Computed properties of Ca3LaRh4Sn8 (Cm)

This crystal was built from CaRhSn2 (Cmcm) by replacing 25% of the Ca by La in an ordered pattern.

How was it computed?
Structure relaxed by r2SCAN in our DFT code. Relaxed separately: the hybrid HSE06 (our DFT code), PBEsol (our DFT code) and the machine-learned potential PET-OMat-S.

Computing times, on virtual CPUs of a shared AMD EPYC server
Method | k-points | One run
r2SCAN (our DFT code) | 6×6×6 | 5.3 min on 4 CPUs
r2SCAN (VASP) | 6×6×6 | not given
PBEsol (our DFT code) | 6×6×6 | 4.2 min on 2 CPUs
HSE06 (our DFT code) | 6×6×6 | 3.4 min on 16 CPUs
PET-OMat-S | n/a | under 1 s on 1 CPU
One run is the wall time to compute the 16-atom cell from scratch, at fixed geometry with those k-points, plus any analysis of its bands, orbitals and charges, which differs between methods.

HSE06 tends to make a metal's bands too wide and its moments too large, so a GGA is often nearer to measurement. The density of states is a broadened average over interpolated bands, and can be 20% or more from the value at the Fermi level itself.

What does the calculation predict?
Formation energy (eV/atom): r2SCAN gives −0.728, HSE06 gives −0.800, PBEsol gives −0.732, PET-OMat-S gives −0.680
Volume per atom (Å³): r2SCAN gives 22.62, HSE06 gives 22.35, PBEsol gives 22.02, PET-OMat-S gives 23.17
Bulk modulus (GPa): PET-OMat-S gives 65
Density of states within 0.4 eV of E_F (states/eV per atom): r2SCAN gives 0.39, HSE06 gives 0.31, PBEsol gives 0.41

It has no band gap in r2SCAN, and the states at the Fermi level are mainly Sn p and Rh d. It has none in HSE06 either.

What is known of its stability?
At 0 K, PBEsol finds no imaginary vibration at the zone centre.

Where are the atoms?
data_Ca3LaRh4Sn8
_symmetry_space_group_name_H-M 'Cm'
_symmetry_Int_Tables_number 8
_cell_length_a 8.773
_cell_length_b 14.964
_cell_length_c 5.934
_cell_angle_alpha 90
_cell_angle_beta 111.67
_cell_angle_gamma 90
loop_
_atom_site_label
_atom_site_fract_x
_atom_site_fract_y
_atom_site_fract_z
La1 0.5923 0 0.8668
Ca1 0.0921 0 0.8703
Ca2 0.1583 0.2505 0.1332
Rh1 0.2289 0 0.4205
Rh2 0.7311 0 0.4188
Rh3 0.0205 0.2521 0.5824
Sn1 0.4464 0.1014 0.2899
Sn2 0.4495 0.3977 0.2942
Sn3 0.3047 0.3503 0.7065
Sn4 0.2983 0.1494 0.7056